Trigonal Ba3Ta2O8 from first principles

This crystal was modelled from Ba3Nb2O8 (R-3m) by replacing Nb by Ta.

How was it computed?
VASP relaxed the cell in PBEsol, with PBE PAW potentials (O, Ba_sv, Ta_pv), a 520 eV cutoff, Gaussian smearing of 0.02 eV. That geometry also served for the hybrid HSE06@PBE (GPAW). A copy was also relaxed with the machine-learned potential SevenNet-l3i5+D3(BJ).

Computing times, on virtual CPUs of a shared server
Method | k-points | One run
PBEsol (VASP) | 6×6×6 | not given
HSE06@PBE (GPAW) | 3×3×3 | 5.2 min on 8 CPUs
SevenNet-l3i5+D3(BJ) | n/a | under 1 s on 1 CPU
One run is the wall time to compute the 13-atom cell from scratch, at fixed geometry with those k-points, plus any analysis of its bands, orbitals and charges, which differs between methods.

Where are the atoms?
The crystal is trigonal (R-3m). Its primitive cell in POSCAR format:
Ba3Ta2O8
1.0
0 -5.2351 -3.0225
0 5.2351 -3.0225
7.1167 1.745 3.0225
O Ta Ba
8 2 3
Direct
0.0374 0.7699 0.3048
0.5349 0.2674 0.3048
0.0374 0.2674 0.3048
0.9626 0.2301 0.6952
0.4651 0.7326 0.6952
0.9626 0.7326 0.6952
0.639 0.3195 0.9584
0.361 0.6805 0.0416
0.8119 0.4059 0.2178
0.1881 0.5941 0.7822
0 0 0
0.6014 0.8007 0.4021
0.3986 0.1993 0.5979

Ta has 4 O at 1.85 to 1.86 Å.

What does the calculation predict?
Band gap (eV): PBEsol gives 4.41, HSE06@PBE gives 6.09
Formation energy (eV/atom): PBEsol gives −3.009, SevenNet-l3i5+D3(BJ) gives −3.013
Volume per atom (Å³): PBEsol gives 17.32, SevenNet-l3i5+D3(BJ) gives 17.75
Bulk modulus (GPa): SevenNet-l3i5+D3(BJ) gives 71
Harmonic-mean electron mass (m_e): PBEsol gives 0.418

In PBEsol the gap is indirect; the valence edge is mainly O p.

What is known of its stability?
At 0 K, SevenNet-l3i5+D3(BJ) finds it unstable, with imaginary vibration at the zone centre (down to 72i cm⁻¹).